Relaxed structures: Ta2WMoCo8

In Ta2WMoCo8, every Ta atom was replaced by Ti or Nb. Each began in the structure of Ta2WMoCo8, and the atoms and the lattice relaxed within its symmetry.

Ta2WMoCo8 (P3m1), spin-polarized, relaxed in PBEsol (our DFT code):
{"group": "P3m1", "cell": {"a": 4.654, "c": 7.61}, "sites": [["Co", "1b", "1/3", "2/3", 0.4999], ["Co", "1b", "1/3", "2/3", 0], ["Co", "3d", 0.1652, 0.3303, 0.2513], ["Co", "3d", 0.5015, 0.003, 0.7489], ["Mo", "1a", 0, 0, 0.5569], ["Ta", "1a", 0, 0, 0.9234], ["Ta", "1c", "2/3", "1/3", 0.0755], ["W", "1c", "2/3", "1/3", 0.4438]]}

Ta2WMoCo8 (P3m1), spin-polarized, relaxed in BEEF-vdW (VASP) (doubtful):
{"group": "P3m1", "cell": {"a": 4.745, "c": 7.703}, "sites": [["Co", "1b", "1/3", "2/3", 0.4999], ["Co", "1b", "1/3", "2/3", 0.9999], ["Co", "3d", 0.1637, 0.3274, 0.2497], ["Co", "3d", 0.503, 0.006, 0.7503], ["Mo", "1a", 0, 0, 0.5528], ["Ta", "1a", 0, 0, 0.9251], ["Ta", "1c", "2/3", "1/3", 0.0741], ["W", "1c", "2/3", "1/3", 0.4479]]}

Ta2WMoCo8 (P3m1), spin-polarized, relaxed in r2SCAN+rVV10 (our DFT code):
{"group": "P3m1", "cell": {"a": 4.722, "c": 7.727}, "sites": [["Co", "1b", "1/3", "2/3", 0.4997], ["Co", "1b", "1/3", "2/3", 0], ["Co", "3d", 0.1635, 0.3269, 0.2511], ["Co", "3d", 0.5032, 0.0064, 0.7489], ["Mo", "1a", 0, 0, 0.5505], ["Ta", "1a", 0, 0, 0.9292], ["Ta", "1c", "2/3", "1/3", 0.0704], ["W", "1c", "2/3", "1/3", 0.4502]]}

Ta2WMoCo8 (P3m1), spin-polarized, relaxed in HSE06 (our DFT code) (doubtful):
{"group": "P3m1", "cell": {"a": 4.763, "c": 7.956}, "sites": [["Co", "1b", "1/3", "2/3", 0.0002], ["Co", "1b", "1/3", "2/3", 0.4995], ["Co", "3d", 0.1644, 0.3287, 0.2536], ["Co", "3d", 0.5023, 0.0046, 0.7465], ["Mo", "1a", 0, 0, 0.5555], ["Ta", "1a", 0, 0, 0.9306], ["Ta", "1c", "2/3", "1/3", 0.0693], ["W", "1c", "2/3", "1/3", 0.4445]]}

Ti2WMoCo8 (P3m1), spin-polarized, relaxed in r2SCAN+rVV10 (our DFT code) (doubtful):
{"group": "P3m1", "cell": {"a": 4.7, "c": 7.664}, "sites": [["Co", "1b", "1/3", "2/3", 0], ["Co", "1b", "1/3", "2/3", 0.4994], ["Co", "3d", 0.1634, 0.3268, 0.2484], ["Co", "3d", 0.5032, 0.0064, 0.7516], ["Mo", "1a", 0, 0, 0.5505], ["Ti", "1a", 0, 0, 0.9311], ["Ti", "1c", "2/3", "1/3", 0.0682], ["W", "1c", "2/3", "1/3", 0.4505]]}

Nb2WMoCo8 (P3m1), relaxed in PBEsol (our DFT code):
{"group": "P3m1", "cell": {"a": 4.655, "c": 7.62}, "sites": [["Co", "1b", "1/3", "2/3", 0], ["Co", "1b", "1/3", "2/3", 0.4999], ["Co", "3d", 0.1653, 0.3306, 0.2521], ["Co", "3d", 0.5014, 0.0027, 0.748], ["Mo", "1a", 0, 0, 0.5567], ["Nb", "1a", 0, 0, 0.9227], ["Nb", "1c", "2/3", "1/3", 0.0761], ["W", "1c", "2/3", "1/3", 0.4441]]}

Nb2WMoCo8 (P3m1), relaxed in BEEF-vdW (VASP) (doubtful: a missing or small moment may come from starting with too little spin, or none):
{"group": "P3m1", "cell": {"a": 4.719, "c": 7.725}, "sites": [["Co", "1b", "1/3", "2/3", 0.4999], ["Co", "1b", "1/3", "2/3", 0], ["Co", "3d", 0.1652, 0.3304, 0.2518], ["Co", "3d", 0.5015, 0.003, 0.7483], ["Mo", "1a", 0, 0, 0.5556], ["Nb", "1a", 0, 0, 0.9223], ["Nb", "1c", "2/3", "1/3", 0.0767], ["W", "1c", "2/3", "1/3", 0.4451]]}

Nb2WMoCo8 (P3m1), relaxed in r2SCAN+rVV10 (our DFT code) (doubtful: a missing or small moment may come from starting with too little spin, or none):
{"group": "P3m1", "cell": {"a": 4.658, "c": 7.637}, "sites": [["Co", "1b", "1/3", "2/3", 0], ["Co", "1b", "1/3", "2/3", 0.4999], ["Co", "3d", 0.1655, 0.331, 0.2523], ["Co", "3d", 0.5011, 0.0023, 0.7479], ["Mo", "1a", 0, 0, 0.5565], ["Nb", "1a", 0, 0, 0.9215], ["Nb", "1c", "2/3", "1/3", 0.0774], ["W", "1c", "2/3", "1/3", 0.4443]]}

Nb2WMoCo8 (P3m1), relaxed in HSE06 (our DFT code) (doubtful: a missing or small moment may come from starting with too little spin, or none):
{"group": "P3m1", "cell": {"a": 4.648, "c": 7.661}, "sites": [["Co", "1b", "1/3", "2/3", 0.0002], ["Co", "1b", "1/3", "2/3", 0.4995], ["Co", "3d", 0.001, 0.5005, 0.7465], ["Co", "3d", 0.1665, 0.3331, 0.2532], ["Mo", "1a", 0, 0, 0.5518], ["Nb", "1a", 0, 0, 0.9103], ["Nb", "1c", "2/3", "1/3", 0.087], ["W", "1c", "2/3", "1/3", 0.4519]]}

Nb2WMoCo8 (P3m1), relaxed in HSE12 (our DFT code) (doubtful: a missing or small moment may come from starting with too little spin, or none):
{"group": "P3m1", "cell": {"a": 4.642, "c": 7.722}, "sites": [["Co", "1b", "1/3", "2/3", 0.5003], ["Co", "1b", "1/3", "2/3", 0], ["Co", "3d", 0.0033, 0.5017, 0.7457], ["Co", "3d", 0.1681, 0.3363, 0.2545], ["Mo", "1a", 0, 0, 0.5416], ["Nb", "1a", 0, 0, 0.9069], ["Nb", "1c", "2/3", "1/3", 0.0908], ["W", "1c", "2/3", "1/3", 0.4596]]}
